Orthorhombic Pb2P2O5 from first principles

Pb2P2O5 was built from Sr2B2O5 (Immm) by replacing B by Al, then replacing Sr by Pb, then replacing Al by P.

The geometry is from r2SCAN (VASP, 520 eV cutoff) under symmetry constraints. Values from the machine-learned potential SevenNet-l3i5 follow a separate relaxation.

Computing times, on virtual CPUs of a shared Intel Xeon server
Method | k-points | One run
r2SCAN (VASP) | 8×8×8 | 4 min on 4 CPUs
HSE06 (VASP) | 8×8×8 | 69 min on 16 CPUs
SevenNet-l3i5 | n/a | under 1 s on 1 CPU
One run is the wall time to compute the 9-atom cell from scratch, at fixed geometry with those k-points, plus any analysis of its bands, orbitals and charges, which differs between methods. HSE06 (VASP) takes its exact exchange from every second k-point along each axis.

A machine-learned potential finds that this structure, once disturbed, distorts and gains at least 472 meV per atom. The formation energy's elemental references include orthorhombic P. The density of states is a broadened average over interpolated bands, and can be 20% or more from the value at the Fermi level itself.

The crystal is orthorhombic (Immm). Its primitive cell in extended XYZ format, in Å:
9
Lattice="-4.0631 0 0 0 5.6331 0 2.0316 -2.8166 -7.6574" pbc="T T T"
P -2.032 2.817 -5.865
P 0 0 -1.792
O 0 0 0
O -2.032 -1.568 -4.887
O 0 4.385 -2.771
O -2.032 1.568 -4.887
O 0 1.249 -2.771
Pb -2.032 2.817 -2.605
Pb 0 0 -5.053

Method | Formation energy (eV/atom) | Volume per atom (Å³) | Density of states at E_F (states/eV per atom)
r2SCAN | −1.105 | 19.47 | 0.13
SevenNet-l3i5 | −1.066 | 20.10 | n/a

It has no band gap in r2SCAN, and the states at the Fermi level are mainly O p and Pb p. It has none in HSE06 either. SOGGA in the program VASP has no result, as its relaxation didn't settle in 14 steps.

At 0 K, SevenNet-l3i5 finds it unstable, with imaginary vibration at the zone centre (down to 443i cm⁻¹).